Relaxed structures: Fe4Al3

The outermost plane of Al on both faces of a (001) film of Fe4Al3 was replaced by Si, Ga or In. The film has 7 atoms in its cell. They relaxed, at the in-plane lattice that an earlier step gave it.

A (001) film of Fe4Al3, about 10 Å thick ({100} on the underlying cubic axes), spin-polarized, relaxed in PBEsol:
7
Lattice="2.9407 0 0 0 2.9407 0 0 0 21.0278" pbc="T T F"
Al 0 0 6.498
Fe 1.47 1.47 7.805
Fe 0 0 9.092
Al 1.47 1.47 10.514
Fe 0 0 11.936
Fe 1.47 1.47 13.222
Al 0 0 14.53

A (001) film of Fe4Al3, about 10 Å thick ({100} on the underlying cubic axes), spin-polarized, relaxed in r2SCAN:
7
Lattice="2.9407 0 0 0 2.9407 0 0 0 21.0278" pbc="T T F"
Al 0 0 6.451
Fe 1.47 1.47 7.795
Fe 0 0 9.091
Al 1.47 1.47 10.514
Fe 0 0 11.937
Fe 1.47 1.47 13.233
Al 0 0 14.577

A (001) film of Fe4Al3, about 10 Å thick ({100} on the underlying cubic axes), with Si for the outermost Al, spin-polarized, relaxed in PBEsol:
7
Lattice="2.9407 0 0 0 2.9407 0 0 0 21.032" pbc="T T F"
Si 0 0 6.65
Fe 1.47 1.47 7.783
Fe 0 0 9.101
Al 1.47 1.47 10.516
Fe 0 0 11.931
Fe 1.47 1.47 13.249
Si 0 0 14.382

A (001) film of Fe4Al3, about 10 Å thick ({100} on the underlying cubic axes), with Si for the outermost Al, spin-polarized, relaxed in r2SCAN:
7
Lattice="2.9407 0 0 0 2.9407 0 0 0 21.032" pbc="T T F"
Si 0 0 6.56
Fe 1.47 1.47 7.742
Fe 0 0 9.059
Al 1.47 1.47 10.516
Fe 0 0 11.973
Fe 1.47 1.47 13.29
Si 0 0 14.472

A (001) film of Fe4Al3, about 10 Å thick ({100} on the underlying cubic axes), with Ga for the outermost Al, spin-polarized, relaxed in PBEsol:
7
Lattice="2.9407 0 0 0 2.9407 0 0 0 21.032" pbc="T T F"
Ga 0 0 6.489
Fe 1.47 1.47 7.809
Fe 0 0 9.097
Al 1.47 1.47 10.516
Fe 0 0 11.935
Fe 1.47 1.47 13.223
Ga 0 0 14.543

A (001) film of Fe4Al3, about 10 Å thick ({100} on the underlying cubic axes), with Ga for the outermost Al, spin-polarized, relaxed in r2SCAN:
7
Lattice="2.9407 0 0 0 2.9407 0 0 0 21.032" pbc="T T F"
Ga 0 0 6.434
Fe 1.47 1.47 7.795
Fe 0 0 9.101
Al 1.47 1.47 10.516
Fe 0 0 11.931
Fe 1.47 1.47 13.237
Ga 0 0 14.598

A (001) film of Fe4Al3, about 10 Å thick ({100} on the underlying cubic axes), with In for the outermost Al, spin-polarized, relaxed in PBEsol:
7
Lattice="2.9407 0 0 0 2.9407 0 0 0 21.032" pbc="T T F"
In 0 0 6.115
Fe 1.47 1.47 7.872
Fe 0 0 9.094
Al 1.47 1.47 10.516
Fe 0 0 11.938
Fe 1.47 1.47 13.16
In 0 0 14.917

A (001) film of Fe4Al3, about 10 Å thick ({100} on the underlying cubic axes), with In for the outermost Al, spin-polarized, relaxed in r2SCAN:
7
Lattice="2.9407 0 0 0 2.9407 0 0 0 21.032" pbc="T T F"
In 0 0 5.98
Fe 1.47 1.47 7.816
Fe 0 0 9.043
Al 1.47 1.47 10.516
Fe 0 0 11.989
Fe 1.47 1.47 13.216
In 0 0 15.052
